Relaxed structures from a DFT study of interstitial N in HfO2 (P21/c)

They can include metastable forms and reference structures, such as a clean host or a free molecule. Learned potentials proposed many of the starting structures, and made any amorphous part.

A periodic cell (Hf48NO96, charge -2, atomic moments summing to 0.7 μB), relaxed in r2SCAN:
145
Lattice="-4.249 10.3634 -5.2171 -4.249 -10.3634 -5.2171 -6.8419 0 10.4537" pbc="T T T"
Hf -7.598 0.221 -8.926
O -8.675 -1.335 -7.699
O -6.846 -4.308 -7.016
O -6.837 0.907 -7.03
Hf -10.22 -0.193 -6.729
Hf -8.009 -2.798 -6.288
Hf -7.967 2.434 -6.305
O -6.298 -1.718 -6.018
O -6.42 3.627 -5.7
O -4.46 -3.946 -5.363
O -4.511 -9.136 -5.347
O -9.556 1.294 -5.347
O -4.498 1.28 -5.319
O -4.477 6.422 -5.307
O -9.097 -1.241 -5.089
O -7.265 -3.467 -4.409
O -7.253 1.685 -4.399
O -7.26 6.843 -4.439
Hf -5.564 -7.545 -4.113
Hf -10.676 -2.369 -4.124
Hf -5.522 -2.414 -4.111
Hf -5.577 7.973 -4.126
Hf -5.58 2.822 -4.035
Hf -8.458 -4.957 -3.68
Hf -8.44 0.225 -3.681
Hf -3.346 0.225 -3.688
Hf -3.344 5.404 -3.673
Hf -8.485 5.389 -3.646
O -6.776 -6.064 -3.407
O -11.846 -0.869 -3.417
O -6.729 -0.9 -3.395
O -6.786 4.276 -3.271
O -4.901 -9.039 -2.745
O -4.918 -3.85 -2.701
O -10.035 -3.844 -2.712
O -10.032 1.325 -2.721
O -4.903 1.32 -2.684
O -4.914 6.515 -2.707
O -4.508 -6.529 -2.473
O -9.547 -1.333 -2.477
O -4.407 -1.339 -2.485
O -9.553 3.847 -2.474
O -4.43 3.851 -2.451
O -2.532 -4.319 -1.873
O -7.721 -4.299 -1.808
O -12.889 0.753 -1.798
O -7.704 0.878 -1.796
O -2.598 0.876 -1.793
O -7.699 6.084 -1.779
Hf -5.987 -5.383 -1.529
Hf -11.117 -0.218 -1.506
Hf -5.997 -0.229 -1.514
Hf -6.009 4.963 -1.473
Hf -3.767 -2.862 -1.123
Hf -8.894 -2.803 -1.08
Hf -8.924 2.39 -1.062
Hf -3.772 2.368 -1.053
Hf -8.88 7.57 -1.073
O -12.168 3.157 -1.049
O -7.188 -6.882 -0.779
O -12.29 -1.741 -0.795
O -7.178 -1.713 -0.792
O -2.06 -1.739 -0.81
O -7.173 3.454 -0.761
O -2.07 3.474 -0.789
O -7.158 8.668 -0.789
O -10.463 -3.923 -0.113
O -5.342 -3.919 -0.105
O -10.445 1.225 -0.098
O -5.342 1.247 -0.093
O -10.404 6.502 -0.098
O -5.331 6.453 -0.095
O -9.992 -6.434 0.122
O -4.88 -6.42 0.145
O -9.984 -1.267 0.138
O -4.853 -1.268 0.122
O -9.88 3.89 0.134
O -4.868 3.926 0.145
O -13.265 1.658 0.733
O -8.152 -8.637 0.83
O -13.265 -3.468 0.822
O -8.138 -3.458 0.776
O -8.135 1.702 0.824
O -3.031 1.714 0.818
O -8.126 6.899 0.823
Hf -6.439 -7.517 1.124
Hf -11.555 -2.37 1.103
Hf -6.427 -2.373 1.096
Hf -6.446 2.807 1.108
Hf -11.654 2.914 1.053
Hf -9.324 -4.938 1.518
Hf -9.346 0.239 1.537
Hf -4.21 0.21 1.536
Hf -9.358 5.395 1.52
O -7.624 -6.015 1.807
O -12.728 -0.873 1.831
O -7.614 -0.875 1.822
O -2.493 -0.884 1.814
O -7.615 4.313 1.826
O -13.03 3.705 2.384
O -10.923 -3.843 2.488
O -5.766 -3.824 2.511
O -5.767 1.337 2.508
O -10.881 1.355 2.527
O -10.919 6.507 2.509
O -10.406 -6.507 2.737
O -10.417 -1.32 2.749
O -5.289 -1.318 2.735
O -10.442 3.896 2.748
O -5.303 3.85 2.745
O -10.421 9.011 2.737
O -8.585 -4.184 3.328
O -8.573 0.885 3.43
O -3.452 0.881 3.423
O -8.593 6.052 3.423
Hf -11.962 -5.399 3.722
Hf -11.98 -0.193 3.717
Hf -6.865 -0.211 3.702
Hf -6.876 4.967 3.7
Hf -6.978 -5.377 3.807
Hf -11.992 4.883 3.797
Hf -9.768 -8.044 4.096
Hf -9.774 2.37 4.138
Hf -4.631 2.384 4.149
Hf -9.769 7.539 4.143
Hf -9.772 -2.777 4.158
O -8.037 -1.698 4.435
O -8.058 3.471 4.426
O -6.214 1.27 5.107
O -10.838 -6.506 5.342
O -5.723 -1.238 5.34
O -10.855 -1.224 5.355
O -10.839 3.903 5.389
O -10.844 9.087 5.358
N -8.122 -5.519 5.585
O -9.018 1.724 6.031
O -9.103 -3.284 6.11
Hf -7.307 -2.37 6.324
Hf -7.301 2.815 6.307
Hf -9.906 -5.125 6.687
Hf -5.071 0.205 6.738
O -8.449 -0.817 7.032
O -8.478 4.305 7.046
O -6.647 1.337 7.71
Hf -7.736 -0.232 8.933

A periodic cell (Hf48NO96, atomic moments summing to 0.8 μB), relaxed in r2SCAN:
145
Lattice="-4.249 10.3634 -5.2171 -4.249 -10.3634 -5.2171 -6.8419 0 10.4537" pbc="T T T"
Hf -7.602 0.211 -8.904
O -8.684 -1.338 -7.718
O -6.85 -4.326 -7.022
O -6.86 0.868 -7.014
Hf -10.263 -0.235 -6.721
Hf -8.011 -2.808 -6.317
Hf -8.04 2.366 -6.292
O -6.294 -1.736 -6.027
O -6.317 3.453 -6.026
O -4.479 -9.109 -5.333
O -4.484 -3.933 -5.329
O -9.613 1.25 -5.318
O -4.488 1.257 -5.329
O -4.483 6.442 -5.341
O -9.053 -1.287 -5.127
O -7.284 -3.469 -4.411
O -7.302 1.71 -4.403
O -7.296 6.905 -4.405
Hf -10.622 -2.446 -4.204
Hf -5.563 -7.567 -4.13
Hf -5.578 -2.373 -4.124
N -11.56 -0.447 -4.078
Hf -5.579 2.797 -4.135
Hf -5.578 7.991 -4.127
Hf -8.444 -4.983 -3.689
Hf -3.353 -4.967 -3.694
Hf -8.501 0.206 -3.689
Hf -3.354 0.221 -3.69
Hf -8.466 5.386 -3.7
Hf -3.351 5.392 -3.695
O -6.732 -6.056 -3.411
O -6.767 -0.875 -3.409
O -6.744 4.303 -3.423
O -12.134 -1.326 -3.152
O -4.926 -9.04 -2.713
O -10.004 -3.855 -2.728
O -4.918 -3.849 -2.722
O -10.058 1.344 -2.694
O -4.931 1.332 -2.719
O -4.916 6.511 -2.728
O -4.428 -6.524 -2.492
O -9.603 -1.323 -2.478
O -4.447 -1.332 -2.487
O -9.556 3.845 -2.484
O -4.437 3.84 -2.491
O -7.712 -4.317 -1.794
O -2.612 -4.316 -1.799
O -12.802 0.845 -1.829
O -7.744 0.861 -1.796
O -2.619 0.87 -1.798
O -7.735 6.003 -1.822
Hf -5.993 -5.402 -1.52
Hf -6.016 -0.214 -1.522
Hf -6.005 4.952 -1.533
Hf -11.087 -0.212 -1.42
Hf -8.895 -2.813 -1.083
Hf -3.786 -2.805 -1.082
Hf -8.896 2.379 -1.076
Hf -3.787 2.373 -1.074
Hf -8.895 7.521 -1.104
O -7.114 8.505 -0.919
O -7.17 -6.91 -0.815
O -7.188 -1.72 -0.801
O -2.071 -1.724 -0.804
O -7.175 3.448 -0.802
O -2.062 3.454 -0.8
O -12.317 -1.674 -0.709
O -10.472 -3.902 -0.114
O -5.354 -3.926 -0.114
O -10.466 1.247 -0.081
O -5.356 1.253 -0.108
O -10.47 6.436 -0.103
O -5.329 6.418 -0.12
O -10.005 -6.403 0.113
O -4.876 -6.444 0.12
O -4.873 -1.255 0.123
O -9.976 -1.249 0.147
O -9.982 3.921 0.132
O -4.868 3.916 0.123
O -8.111 6.829 0.736
O -13.269 -3.466 0.827
O -8.162 -3.449 0.811
O -13.252 1.701 0.805
O -8.156 1.723 0.82
O -3.046 1.726 0.824
O -8.288 -8.442 0.871
Hf -6.469 -7.545 1.102
Hf -11.555 -2.374 1.124
Hf -6.437 -2.373 1.088
Hf -11.551 2.811 1.107
Hf -6.435 2.804 1.098
Hf -9.331 -4.954 1.535
Hf -4.218 0.216 1.538
Hf -9.324 5.402 1.529
Hf -9.318 0.221 1.56
O -7.589 -5.994 1.804
O -12.729 -0.872 1.847
O -7.607 -0.869 1.819
O -2.49 -0.847 1.797
O -12.724 4.311 1.818
O -7.614 4.304 1.82
O -10.897 -3.85 2.514
O -5.783 -3.848 2.496
O -10.895 1.34 2.517
O -5.786 1.335 2.505
O -10.892 6.517 2.504
O -10.402 -6.515 2.739
O -5.298 -1.342 2.728
O -10.412 3.85 2.742
O -5.3 3.852 2.733
O -10.41 -1.333 2.752
O -8.59 -4.311 3.437
O -8.582 0.869 3.438
O -8.57 6.091 3.407
O -3.494 0.842 3.468
Hf -11.974 -5.407 3.715
Hf -6.872 -5.394 3.707
Hf -11.98 -0.215 3.72
Hf -6.86 -0.226 3.706
Hf -11.982 4.966 3.711
Hf -6.873 4.977 3.698
Hf -9.748 -8.002 4.138
Hf -4.652 2.395 4.148
Hf -9.761 -2.807 4.159
Hf -9.761 2.38 4.154
Hf -9.765 7.57 4.156
O -8.033 -6.918 4.415
O -8.039 -1.721 4.432
O -8.051 3.473 4.423
O -6.237 1.249 5.114
O -10.835 -6.448 5.348
O -5.713 -1.262 5.346
O -10.846 -1.255 5.362
O -10.85 3.926 5.351
O -10.853 9.107 5.359
O -9.02 -3.457 6.049
O -9.021 1.731 6.045
Hf -7.302 -2.37 6.324
Hf -7.3 2.819 6.315
Hf -5.102 0.247 6.727
O -8.487 -0.863 7.033
O -8.471 4.311 7.04
O -6.651 1.352 7.732
O -6.213 -1.328 7.969
Hf -7.743 -0.215 8.934

A periodic cell (Hf48NO96, charge +2, atomic moments summing to 0.8 μB), relaxed in r2SCAN:
145
Lattice="-4.249 10.3634 -5.2171 -4.249 -10.3634 -5.2171 -6.8419 0 10.4537" pbc="T T T"
Hf -7.566 0.201 -8.948
O -8.694 -1.324 -7.706
O -6.857 -4.272 -7.045
O -6.859 0.849 -7.03
Hf -10.251 -0.202 -6.737
Hf -8.04 -2.781 -6.297
Hf -8.031 2.363 -6.327
O -6.316 -1.715 -6.002
O -6.312 3.442 -6.039
O -4.494 -9.113 -5.341
O -4.491 -3.922 -5.324
O -9.593 1.268 -5.333
O -4.474 1.263 -5.331
O -4.526 6.405 -5.335
O -9.119 -1.244 -5.1
O -7.291 -3.459 -4.404
O -7.264 1.733 -4.43
O -7.321 6.901 -4.409
Hf -5.598 -7.572 -4.11
Hf -10.683 -2.387 -4.147
Hf -5.569 -2.374 -4.125
Hf -5.557 2.822 -4.13
Hf -5.625 7.994 -4.097
Hf -8.462 -4.963 -3.688
Hf -3.361 -4.948 -3.674
Hf -8.391 0.233 -3.742
Hf -3.355 0.225 -3.691
Hf -8.47 5.392 -3.693
Hf -3.35 5.407 -3.697
O -6.756 -6.062 -3.397
O -6.72 -0.851 -3.416
O -6.746 4.313 -3.411
O -11.83 -0.862 -3.323
O -4.919 -9.041 -2.736
O -10.031 -3.842 -2.713
O -4.935 -3.848 -2.712
O -10.013 1.326 -2.733
O -4.92 1.348 -2.716
O -4.922 6.522 -2.725
O -4.435 -6.52 -2.497
O -9.451 -1.359 -2.511
O -4.436 -1.327 -2.484
O -9.555 3.839 -2.49
O -4.423 3.864 -2.491
O -7.721 -4.341 -1.786
O -2.626 -4.318 -1.797
O -7.741 0.867 -1.799
O -2.602 0.89 -1.805
O -7.72 6.055 -1.803
Hf -10.81 -0.184 -1.599
Hf -5.995 -5.415 -1.512
Hf -6.003 -0.208 -1.509
O -12.846 0.687 -1.506
Hf -5.992 4.983 -1.527
Hf -8.856 -2.855 -1.072
Hf -3.809 -2.807 -1.079
Hf -8.855 2.42 -1.062
Hf -3.794 2.383 -1.076
Hf -8.894 7.547 -1.089
O -7.193 -6.914 -0.776
O -7.184 -1.72 -0.796
O -2.103 -1.719 -0.806
O -12.503 -1.385 -0.766
O -7.167 3.485 -0.783
O -2.072 3.468 -0.795
O -7.195 8.661 -0.781
N -13.137 -0.184 -0.494
O -10.497 -3.898 -0.102
O -5.378 -3.93 -0.106
O -10.432 1.26 -0.121
O -5.366 1.268 -0.104
O -10.47 6.449 -0.098
O -5.358 6.452 -0.111
O -9.988 -6.429 0.148
O -4.869 -6.44 0.115
O -10.053 -1.278 0.08
O -4.883 -1.249 0.129
O -9.989 3.942 0.119
O -4.866 3.937 0.129
O -8.169 -3.457 0.824
O -13.25 -3.442 0.752
O -8.153 1.743 0.827
O -3.054 1.721 0.815
O -8.156 6.91 0.804
O -8.167 -8.664 0.908
O -13.339 1.869 0.91
Hf -6.443 -7.542 1.082
Hf -6.435 -2.374 1.096
Hf -11.553 2.819 1.108
Hf -6.43 2.822 1.112
Hf -11.519 -2.418 1.183
Hf -9.323 -4.967 1.548
Hf -9.326 0.233 1.54
Hf -4.234 0.225 1.54
Hf -9.333 5.411 1.532
O -7.611 -6.035 1.809
O -7.628 -0.869 1.806
O -2.53 -0.866 1.827
O -7.626 4.33 1.83
O -12.707 4.359 1.788
O -12.727 -0.935 1.869
O -5.794 -3.855 2.506
O -10.902 -3.834 2.531
O -10.907 1.335 2.49
O -5.795 1.343 2.513
O -10.928 6.512 2.514
O -10.398 -1.334 2.738
O -5.32 -1.336 2.735
O -10.413 3.855 2.739
O -10.41 9.025 2.745
O -10.442 -6.473 2.758
O -5.313 3.85 2.754
O -8.599 -4.327 3.449
O -8.595 0.879 3.416
O -3.487 0.879 3.443
O -8.57 6.152 3.41
Hf -12.026 -5.375 3.722
Hf -6.866 -5.392 3.702
Hf -11.984 -0.215 3.728
Hf -6.883 -0.209 3.689
Hf -12.015 4.937 3.702
Hf -6.881 4.981 3.708
Hf -9.915 7.485 4.137
Hf -9.85 -7.845 4.223
Hf -9.759 -2.8 4.168
Hf -9.761 2.386 4.152
Hf -4.66 2.377 4.158
O -8.028 -6.968 4.371
O -8.041 -1.718 4.429
O -8.048 3.483 4.44
O -6.219 1.248 5.12
O -5.733 -1.254 5.341
O -10.865 -6.423 5.355
O -10.839 -1.251 5.355
O -10.84 3.928 5.353
O -10.94 9.035 5.37
O -9.001 1.723 6.042
O -9.035 -3.437 6.056
Hf -7.323 -2.374 6.311
Hf -7.301 2.814 6.328
Hf -5.11 0.156 6.696
O -8.459 -0.845 7.039
O -8.478 4.326 7.039
O -6.514 1.351 7.753
Hf -7.769 -0.223 8.946

A periodic cell (Hf24NO48, charge -3), relaxed in r2SCAN:
73
Lattice="5.9776 -5.1817 -5.2301 5.9776 5.1817 -5.2301 3.3847 0 10.4407" pbc="T T T"
O 8.461 0.885 -6.995
Hf 10.169 -0.175 -6.742
Hf 7.252 2.383 -6.337
O 9.013 -1.715 -6.062
O 10.818 1.283 -5.344
O 6.192 -1.24 -5.095
O 11.316 -1.24 -5.113
O 6.248 3.961 -5.106
O 8.02 1.73 -4.455
O 8.035 -3.437 -4.436
Hf 9.753 -2.366 -4.15
Hf 9.733 2.838 -4.133
Hf 6.837 0.226 -3.743
Hf 11.957 0.221 -3.69
O 8.554 -0.885 -3.446
O 10.381 1.333 -2.752
O 5.295 -3.809 -2.711
O 5.287 1.355 -2.747
O 10.844 -1.365 -2.512
O 5.788 -1.303 -2.478
O 5.775 3.895 -2.504
O 7.647 0.928 -1.946
O 7.604 -4.255 -1.816
O 12.659 0.818 -1.793
O 2.447 0.852 -1.79
Hf 4.154 -0.202 -1.545
Hf 9.327 -0.228 -1.539
Hf 14.441 -0.204 -1.529
Hf 6.45 2.377 -1.175
Hf 6.424 -2.775 -1.066
O 3.017 -1.723 -0.82
O 8.069 -1.616 -0.754
O 8.09 3.532 -0.805
O 4.844 1.305 -0.164
O 9.957 1.242 -0.144
O 5.292 -1.22 0.106
O 10.446 -1.21 0.085
O 7.257 1.563 0.488
O 7.111 -3.415 0.843
O 12.249 1.756 0.829
Hf 8.93 -2.395 1.093
Hf 8.806 2.766 1.105
Hf 5.995 0.305 1.448
Hf 11.065 0.206 1.529
Hf 0.902 0.253 1.535
O 2.582 -0.859 1.798
O 12.884 -0.708 1.807
O 7.667 4.295 1.815
O 7.607 -0.837 1.907
O 4.435 1.286 2.453
O 9.586 1.34 2.478
O 9.484 -3.84 2.553
O 4.896 -1.347 2.733
O 10.06 -1.341 2.672
O 9.984 3.855 2.725
O 7.024 1.526 2.854
Hf 3.388 -0.165 3.772
Hf 8.071 -0.05 3.765
Hf 10.629 -2.773 4.082
Hf 5.546 -2.8 4.15
Hf 5.623 2.265 4.221
O 7.369 -1.913 4.362
O 7.277 3.534 4.514
O 6.265 0.302 4.675
O 9.11 -3.929 5.132
O 9.053 1.324 5.106
N 3.889 1.307 5.154
O 4.398 -1.366 5.377
Hf 8.023 -2.383 6.292
O 6.212 2.034 6.328
Hf 8.006 2.898 6.349
Hf 5.163 0.264 6.593
O 6.885 -0.86 7.017

A periodic cell (Hf48NO96, charge -3), relaxed in r2SCAN:
145
Lattice="-4.249 10.3634 -5.2171 -4.249 -10.3634 -5.2171 -6.8419 0 10.4537" pbc="T T T"
Hf -7.608 0.233 -8.908
O -8.69 -1.331 -7.682
O -6.858 -4.308 -7.027
O -6.89 0.811 -7.006
Hf -10.266 -0.198 -6.715
Hf -5.501 5.127 -6.655
Hf -8.039 -2.817 -6.287
Hf -8.028 2.386 -6.302
O -6.202 3.252 -6.085
O -6.317 -1.729 -6.017
O -7.259 5.493 -5.724
O -4.496 -3.901 -5.39
O -4.496 -9.087 -5.336
O -9.609 1.23 -5.316
O -4.477 1.214 -5.329
O -4.532 6.495 -5.312
O -9.122 -1.273 -5.084
O -9.15 3.817 -5.099
O -7.285 -3.467 -4.411
O -7.298 1.705 -4.399
Hf -5.575 -7.529 -4.116
Hf -10.708 -2.386 -4.131
Hf -5.562 -2.375 -4.119
Hf -5.562 2.779 -4.139
Hf -5.586 8.054 -4.062
Hf -3.351 -4.882 -3.783
Hf -8.385 5.436 -3.846
Hf -8.459 -4.97 -3.682
Hf -8.47 0.211 -3.682
Hf -3.36 0.191 -3.693
Hf -3.384 5.395 -3.701
O -6.755 -6.049 -3.428
O -11.889 -0.879 -3.405
O -6.762 -0.886 -3.413
O -6.701 4.277 -3.404
O -4.894 -3.905 -2.772
O -4.917 -9.007 -2.711
O -10.046 -3.85 -2.73
O -10.053 1.319 -2.716
O -4.921 1.316 -2.725
O -4.919 6.515 -2.704
O -4.42 -6.517 -2.505
O -4.459 -1.366 -2.497
O -9.577 -1.336 -2.489
O -9.572 3.832 -2.503
O -4.415 3.839 -2.47
O -2.307 -3.681 -2.381
O -7.738 -4.313 -1.812
O -12.851 0.882 -1.792
O -7.729 0.872 -1.802
O -2.612 0.874 -1.807
O -7.737 5.999 -1.781
Hf -5.959 -5.367 -1.474
Hf -11.134 -0.212 -1.516
Hf -5.991 -0.244 -1.511
Hf -6.031 4.955 -1.524
Hf -8.89 -2.808 -1.089
Hf -8.916 2.375 -1.088
Hf -3.788 2.374 -1.081
Hf -8.905 7.519 -1.099
Hf -3.7 -2.934 -1.009
O -7.215 -6.889 -0.789
O -12.316 -1.72 -0.805
O -7.221 -1.684 -0.806
O -7.191 3.446 -0.799
O -2.07 3.464 -0.813
O -7.182 8.634 -0.814
O -2.072 -1.649 -0.695
O -10.48 -3.927 -0.133
N -5.419 -3.905 -0.102
O -10.493 1.274 -0.106
O -5.364 1.278 -0.12
O -10.466 6.418 -0.105
O -5.353 6.435 -0.108
O -10.011 -6.45 0.111
O -10.013 -1.241 0.112
O -4.88 -1.195 0.114
O -9.995 3.922 0.113
O -4.884 3.928 0.124
O -8.181 -8.668 0.813
O -13.28 -3.477 0.807
O -8.186 -3.443 0.785
O -13.282 1.739 0.834
O -8.167 1.727 0.803
O -3.058 1.751 0.817
O -8.156 6.888 0.804
Hf -6.374 -2.444 1.046
Hf -6.452 -7.562 1.089
O -3.145 -3.139 1.127
Hf -11.572 -2.368 1.067
Hf -6.443 2.807 1.087
Hf -11.567 2.858 1.14
Hf -9.329 -4.961 1.488
Hf -9.329 0.225 1.534
Hf -4.226 0.221 1.529
Hf -9.36 5.383 1.552
O -7.645 -6.087 1.807
O -12.743 -0.878 1.811
O -7.638 -0.863 1.816
O -2.437 -0.716 1.819
O -7.615 4.307 1.811
O -12.808 4.317 1.902
O -10.911 -3.852 2.459
O -5.797 -3.846 2.539
O -10.937 1.335 2.506
O -5.793 1.343 2.493
O -10.836 6.524 2.505
O -10.427 -6.519 2.723
O -10.439 -1.321 2.702
O -5.296 -1.322 2.74
O -10.408 3.841 2.704
O -5.306 3.846 2.728
O -10.443 9.035 2.767
O -8.558 -4.28 3.288
O -8.614 0.904 3.417
O -3.493 0.874 3.447
O -8.57 6.058 3.43
Hf -11.995 -5.407 3.687
Hf -6.849 -5.387 3.667
Hf -11.994 -0.225 3.708
Hf -6.903 -0.233 3.684
Hf -6.882 4.959 3.691
Hf -9.758 -2.823 4.047
Hf -9.766 -7.973 4.148
Hf -9.825 2.419 4.13
Hf -4.657 2.376 4.147
Hf -9.792 7.538 4.138
O -8.09 -1.685 4.424
O -8.072 3.462 4.42
O -8.085 -6.842 4.464
O -6.24 1.239 5.106
O -10.863 -6.421 5.32
O -10.84 -1.284 5.343
O -5.786 -1.299 5.37
O -10.858 3.937 5.384
O -10.817 9.136 5.368
O -8.919 -3.635 5.709
O -9.039 1.715 6.041
Hf -7.383 -2.442 6.335
Hf -7.331 2.795 6.303
Hf -5.123 0.193 6.745
O -8.492 4.309 7.028
O -8.504 -0.905 7.054
O -6.666 1.335 7.717
Hf -7.745 -0.226 8.955

A periodic cell (Hf24NO48, charge -1), relaxed in r2SCAN:
73
Lattice="5.9776 -5.1817 -5.2301 5.9776 5.1817 -5.2301 3.3847 0 10.4407" pbc="T T T"
O 8.45 0.866 -7.019
Hf 10.196 -0.22 -6.739
Hf 7.259 -2.816 -6.314
Hf 7.283 2.366 -6.303
O 8.914 -1.709 -6.033
O 12.249 -0.489 -5.684
O 10.701 1.349 -5.318
O 6.169 -1.261 -5.09
N 11.21 -1.283 -5.113
O 6.188 3.925 -5.142
O 8.002 -3.474 -4.438
O 7.984 1.731 -4.39
Hf 9.696 -2.374 -4.163
Hf 9.734 2.799 -4.126
Hf 6.827 0.206 -3.68
Hf 11.95 0.207 -3.682
O 8.52 -0.9 -3.383
O 5.284 -3.873 -2.712
O 5.257 1.311 -2.729
O 10.366 1.338 -2.699
O 5.745 3.784 -2.607
O 5.746 -1.371 -2.474
O 10.842 -1.333 -2.451
O 7.665 -4.252 -1.864
O 7.547 0.832 -1.784
O 2.462 0.862 -1.799
O 12.707 0.872 -1.801
Hf 4.197 -0.221 -1.509
Hf 9.278 -0.232 -1.505
Hf 14.417 -0.233 -1.54
Hf 6.395 -2.856 -1.057
Hf 6.44 2.419 -1.1
O 8.32 3.298 -0.902
O 2.995 -1.707 -0.793
O 8.108 -1.73 -0.783
O 4.839 1.234 -0.124
O 9.974 1.218 -0.091
O 10.428 -1.278 0.137
O 5.324 -1.25 0.123
O 7.115 -3.41 0.847
O 12.265 1.711 0.811
O 7.155 1.752 0.799
Hf 8.849 -2.373 1.096
Hf 8.898 2.789 1.076
Hf 0.862 0.204 1.526
Hf 5.974 0.234 1.502
Hf 11.098 0.196 1.541
O 2.581 -0.853 1.796
O 12.795 -0.894 1.807
O 7.7 -0.838 1.798
O 7.699 4.283 1.811
O 9.508 -3.86 2.488
O 4.415 1.338 2.482
O 9.521 1.331 2.498
O 4.916 -1.329 2.722
O 9.982 -1.342 2.734
O 10.018 3.836 2.716
O 6.712 0.875 3.416
Hf 3.342 -0.225 3.68
Hf 8.42 -0.217 3.701
Hf 5.533 -2.818 4.144
Hf 5.526 2.372 4.141
O 7.259 -1.732 4.415
O 7.245 3.461 4.415
O 9.071 -3.936 5.112
O 3.964 1.242 5.109
O 9.077 1.251 5.099
O 4.507 -1.258 5.356
O 6.277 1.711 6.027
Hf 8.001 -2.386 6.317
Hf 8.003 2.792 6.29
Hf 5.117 0.21 6.753
O 6.836 -0.874 7.026

A periodic cell (Hf24NO48, charge +1), relaxed in r2SCAN:
73
Lattice="5.9776 -5.1817 -5.2301 5.9776 5.1817 -5.2301 3.3847 0 10.4407" pbc="T T T"
O 8.514 0.848 -7.009
Hf 10.214 -0.266 -6.715
Hf 7.356 -2.863 -6.328
Hf 7.358 2.381 -6.3
O 9.048 -1.774 -6.016
O 10.873 1.218 -5.318
O 6.19 -1.311 -5.095
O 11.345 -1.3 -5.077
O 6.259 3.924 -5.101
O 8.064 -3.521 -4.43
O 8.097 1.682 -4.409
Hf 4.767 -2.551 -4.063
Hf 9.781 -2.425 -4.111
Hf 9.797 2.765 -4.132
Hf 6.893 0.188 -3.699
Hf 11.993 0.185 -3.677
O 8.576 -0.946 -3.395
O 5.349 -3.92 -2.692
O 5.302 1.274 -2.725
O 10.392 1.273 -2.71
O 5.785 -1.4 -2.473
O 10.9 -1.369 -2.466
O 5.812 3.795 -2.473
O 7.652 -4.341 -1.796
O 2.54 0.793 -1.823
O 7.614 0.828 -1.811
O 12.759 0.92 -1.804
Hf 9.309 -0.284 -1.509
Hf 4.286 -0.213 -1.472
Hf 14.466 -0.24 -1.527
Hf 6.459 2.334 -1.069
Hf 11.418 2.258 -1.074
Hf 6.472 -2.858 -1.044
O 3.107 -1.743 -0.817
O 8.143 3.428 -0.779
O 8.151 -1.748 -0.745
O 4.884 1.215 -0.09
O 9.957 1.188 -0.085
O 10.467 -1.287 0.143
O 5.396 -1.285 0.151
O 7.211 -3.519 0.824
O 7.202 1.642 0.806
O 12.334 1.677 0.787
Hf 8.913 -2.397 1.139
Hf 8.876 2.774 1.124
Hf 0.955 0.146 1.552
Hf 6.036 0.171 1.572
Hf 11.159 0.17 1.555
O 2.644 -0.922 1.828
O 12.888 -0.863 1.828
O 7.719 -0.958 1.939
O 7.705 4.26 1.853
O 9.574 -3.876 2.498
O 4.467 1.283 2.517
O 9.578 1.303 2.526
O 10.051 3.827 2.729
O 4.935 -1.399 2.768
O 10.082 -1.353 2.764
O 6.815 0.923 3.411
Hf 3.369 -0.26 3.73
Hf 8.549 -0.139 3.75
Hf 5.59 2.374 4.179
O 7.305 3.471 4.452
O 7.074 -1.583 4.555
O 9.12 -3.934 5.109
O 4.031 1.208 5.116
O 9.208 1.296 5.129
N 6.923 -0.422 5.326
O 4.432 -1.345 5.364
O 6.278 1.831 6.122
Hf 8.053 2.795 6.329
Hf 5.156 0.186 6.691
O 6.877 -0.987 6.962

A periodic cell (Hf24NO48, charge +3), relaxed in r2SCAN:
73
Lattice="5.9776 -5.1817 -5.2301 5.9776 5.1817 -5.2301 3.3847 0 10.4407" pbc="T T T"
O 10.966 0.999 -8.374
O 8.447 0.816 -7.086
Hf 10.219 -0.242 -6.65
Hf 7.395 -2.857 -6.377
Hf 7.338 2.376 -6.342
O 9.062 -1.729 -6.074
O 10.889 1.264 -5.425
O 11.357 -1.264 -5.098
O 6.259 -1.216 -5.143
O 6.269 3.893 -5.122
O 8.119 -3.491 -4.472
O 8.091 1.69 -4.458
Hf 9.789 2.797 -4.185
Hf 9.817 -2.417 -4.142
Hf 6.985 0.196 -3.714
Hf 12.018 0.185 -3.692
O 8.645 -0.917 -3.406
O 5.367 1.206 -2.76
O 10.431 1.326 -2.766
O 5.814 -1.534 -2.528
O 10.952 -1.342 -2.488
O 5.649 3.755 -2.516
O 7.451 -4.324 -1.891
O 2.562 0.813 -1.832
O 7.671 0.855 -1.815
O 12.731 0.873 -1.797
Hf 4.259 -0.261 -1.555
Hf 9.39 -0.22 -1.539
Hf 14.45 -0.213 -1.501
Hf 6.452 2.341 -1.112
Hf 6.562 -2.74 -0.976
O 3.075 -1.748 -0.824
O 8.23 -1.722 -0.781
O 8.138 3.493 -0.815
O 4.898 1.238 -0.146
O 10.067 1.287 -0.091
O 5.394 -1.255 0.104
O 10.481 -1.26 0.124
O 12.501 1.341 0.81
O 7.192 1.726 0.797
O 7.211 -3.46 0.851
N 13.437 0.316 0.958
Hf 8.942 -2.426 1.11
Hf 8.872 2.855 1.068
Hf 0.997 0.178 1.419
Hf 6.031 0.221 1.51
O 12.833 -0.721 1.606
Hf 10.836 0.178 1.586
O 2.629 -0.903 1.795
O 7.756 -0.875 1.807
O 7.749 4.337 1.824
O 9.609 -3.875 2.464
O 4.438 1.32 2.487
O 9.455 1.351 2.505
O 4.91 -1.342 2.699
O 10.041 -1.35 2.718
O 10.062 3.834 2.699
O 6.716 0.824 3.444
Hf 3.336 -0.205 3.681
Hf 8.412 -0.224 3.7
Hf 5.535 -2.78 4.021
Hf 5.594 2.377 4.144
O 7.262 -1.758 4.44
O 7.347 3.389 4.4
O 9.254 -3.859 5.006
O 4.004 1.235 5.095
O 9.146 1.251 5.091
O 4.522 -1.288 5.3
O 6.314 1.761 6.082
Hf 8.168 -2.278 6.221
Hf 8.133 2.639 6.241
Hf 5.158 0.172 6.728
O 6.883 -0.946 6.984
